Computed properties of HfZr3Sn2S4Se8 (Cm)

HfZr3Sn2S4Se8 was derived from Hf2SnS2Se4 (P3m1; itself made from HfSe2 by substitution) by replacing 75% of the Hf by Zr in an ordered pattern.

We optimised the atoms and lattice with plane-wave r2SCAN+D3(BJ) in VASP, keeping the symmetry. We then ran the hybrid HSE06+D3(BJ) (VASP) on the result.

Computing times, on virtual CPUs of a shared Intel Xeon server
Method | k-points | One run
r2SCAN+D3(BJ) (VASP) | 6×6×6 | 4.7 min on 16 CPUs
HSE06+D3(BJ) (VASP) | 3×3×3 | 26 min on 16 CPUs
One run is the wall time to compute the 18-atom cell from scratch, at fixed geometry with those k-points, plus any analysis of its bands, orbitals and charges, which differs between methods.

The formation energy's elemental references include the S8 molecule.

The crystal is monoclinic (Cm). Its primitive cell in POSCAR format:
HfZr3Sn2S4Se8
1.0
-3.7488 0 0
0 6.4836 0.0012
-1.8744 -3.245 -18.2443
S Se Sn Zr Hf
4 8 2 3 1
Direct
0.0428 0.2908 0.9145
0.5427 0.7908 0.9145
0.2062 0.1268 0.5876
0.7062 0.6267 0.5875
0.6243 0.0419 0.7514
0.1243 0.542 0.7514
0.7887 0.8809 0.4225
0.289 0.3746 0.4221
0.9596 0.7075 0.0808
0.4596 0.2075 0.0808
0.3747 0.9615 0.2506
0.8749 0.4553 0.2501
0.0033 0.9971 0.9935
0.5033 0.4971 0.9935
0.1684 0.8314 0.6632
0.6684 0.3314 0.6632
0.3318 0.6682 0.3364
0.8318 0.1682 0.3364

At 0 K, the machine-learned potential MACE-MPA-0+D3(BJ) finds no imaginary vibration in a supercell of 72 atoms.

Property | Method and value
Band gap (eV) | r2SCAN+D3(BJ) gives 0.64, HSE06+D3(BJ) gives 1.01
Formation energy (eV/atom) | r2SCAN+D3(BJ) gives −1.263
Volume per atom (Å³) | r2SCAN+D3(BJ) gives 24.63
Harmonic-mean hole mass (m_e) | r2SCAN+D3(BJ) gives 0.30

In r2SCAN+D3(BJ) the gap is direct in this ordered cell; the valence edge is mainly Se p. Rev-vdW-DF2 in the program VASP disagrees on the band gap, giving 0.23 eV.